Relaxed structures: BaAu2GeTe4

In BaAu2GeTe4, every Ge atom was replaced by Ti or Pb. Each began in the structure of BaAu2GeTe4, and the atoms and the lattice relaxed within its symmetry.

BaAu2GeTe4 (I222), relaxed in LDA (VASP) (doubtful: it relaxed to a cell whose proportions differ from the given one's by over 8%):
{"group": "I222", "cell": {"a": 7.304, "b": 7.618, "c": 8.676}, "sites": [["Au", "4j", 0, 0.5, 0.1615], ["Ba", "2a", 0, 0, 0], ["Ge", "2c", 0, 0, 0.5], ["Te", "8k", 0.2046, 0.1993, 0.6753]]}

BaAu2GeTe4 (I222), relaxed in r2SCAN+SOC (our DFT code):
{"group": "I222", "cell": {"a": 7.252, "b": 8.451, "c": 8.901}, "sites": [["Au", "4j", 0, 0.5, 0.165], ["Ba", "2a", 0, 0, 0], ["Ge", "2c", 0, 0, 0.5], ["Te", "8k", 0.2077, 0.1797, 0.67]]}

BaAu2TiTe4 (I222), unstable to distortion according to a learned potential, relaxed in PBEsol (our DFT code):
{"group": "I222", "cell": {"a": 6.738, "b": 8.42, "c": 8.829}, "sites": [["Au", "4j", 0, 0.5, 0.1561], ["Ba", "2a", 0, 0, 0], ["Te", "8k", 0.197, 0.1959, 0.6762], ["Ti", "2c", 0, 0, 0.5]]}

BaAu2TiTe4 (I222), unstable to distortion according to a learned potential, relaxed in r2SCAN+SOC (our DFT code):
{"group": "I222", "cell": {"a": 6.895, "b": 8.736, "c": 9.002}, "sites": [["Au", "4j", 0, 0.5, 0.1546], ["Ba", "2a", 0, 0, 0], ["Te", "8k", 0.2018, 0.185, 0.6735], ["Ti", "2c", 0, 0, 0.5]]}

BaAu2TiTe4 (I222), unstable to distortion according to a learned potential, relaxed in HSE06 (our DFT code):
{"group": "I222", "cell": {"a": 6.858, "b": 8.904, "c": 8.929}, "sites": [["Au", "4j", 0, 0.5, 0.1594], ["Ba", "2a", 0, 0, 0], ["Te", "8k", 0.2002, 0.182, 0.6733], ["Ti", "2c", 0, 0, 0.5]]}

BaAu2PbTe4 (I222), relaxed in PBEsol (our DFT code) (doubtful: it relaxed to a cell whose proportions differ from the given one's by over 8%):
{"group": "I222", "cell": {"a": 7.479, "b": 7.876, "c": 8.783}, "sites": [["Au", "4j", 0, 0.5, 0.1628], ["Ba", "2a", 0, 0, 0], ["Pb", "2c", 0, 0, 0.5], ["Te", "8k", 0.2257, 0.2121, 0.6957]]}

BaAu2PbTe4 (I222), relaxed in LDA (VASP) (doubtful: it relaxed to a cell whose proportions differ from the given one's by over 8%):
{"group": "I222", "cell": {"a": 7.48, "b": 7.679, "c": 8.653}, "sites": [["Au", "4j", 0, 0.5, 0.1627], ["Ba", "2a", 0, 0, 0], ["Pb", "2c", 0, 0, 0.5], ["Te", "8k", 0.2249, 0.2185, 0.6994]]}

BaAu2PbTe4 (I222), relaxed in r2SCAN+SOC (our DFT code):
{"group": "I222", "cell": {"a": 7.478, "b": 8.569, "c": 8.936}, "sites": [["Au", "4j", 0, 0.5, 0.1643], ["Ba", "2a", 0, 0, 0], ["Pb", "2c", 0, 0, 0.5], ["Te", "8k", 0.2294, 0.1902, 0.687]]}

BaAu2PbTe4 (I222), relaxed in HSE06 (our DFT code):
{"group": "I222", "cell": {"a": 7.412, "b": 8.764, "c": 8.914}, "sites": [["Au", "4j", 0, 0.5, 0.173], ["Ba", "2a", 0, 0, 0], ["Pb", "2c", 0, 0, 0.5], ["Te", "8k", 0.2258, 0.185, 0.6865]]}

BaAu2PbTe4 (I222), held on the lattice of BaAu2GeTe4, relaxed in r2SCAN (our DFT code):
{"group": "I222", "cell": {"a": 7.246, "b": 8.491, "c": 8.887}, "sites": [["Au", "4j", 0, 0.5, 0.1653], ["Ba", "2a", 0, 0, 0], ["Pb", "2c", 0, 0, 0.5], ["Te", "8k", 0.2261, 0.1981, 0.6884]]}

BaAu2PbTe4 (I222), held on the lattice of BaAu2GeTe4, relaxed in PBEsol (our DFT code) (doubtful: it relaxed to a cell whose proportions differ from the given one's by over 8%):
{"group": "I222", "cell": {"a": 7.279, "b": 7.876, "c": 8.763}, "sites": [["Au", "4j", 0, 0.5, 0.162], ["Ba", "2a", 0, 0, 0], ["Pb", "2c", 0, 0, 0.5], ["Te", "8k", 0.223, 0.2185, 0.6992]]}

BaAu2PbTe4 (I222), held on the lattice of BaAu2GeTe4, relaxed in r2SCAN+SOC (our DFT code):
{"group": "I222", "cell": {"a": 7.252, "b": 8.457, "c": 8.899}, "sites": [["Au", "4j", 0, 0.5, 0.1633], ["Ba", "2a", 0, 0, 0], ["Pb", "2c", 0, 0, 0.5], ["Te", "8k", 0.2266, 0.1982, 0.6881]]}

BaAu2PbTe4 (I222), held on the lattice of BaAu2GeTe4, relaxed in HSE06 (our DFT code):
{"group": "I222", "cell": {"a": 7.218, "b": 8.575, "c": 8.879}, "sites": [["Au", "4j", 0, 0.5, 0.171], ["Ba", "2a", 0, 0, 0], ["Pb", "2c", 0, 0, 0.5], ["Te", "8k", 0.2238, 0.1937, 0.6869]]}
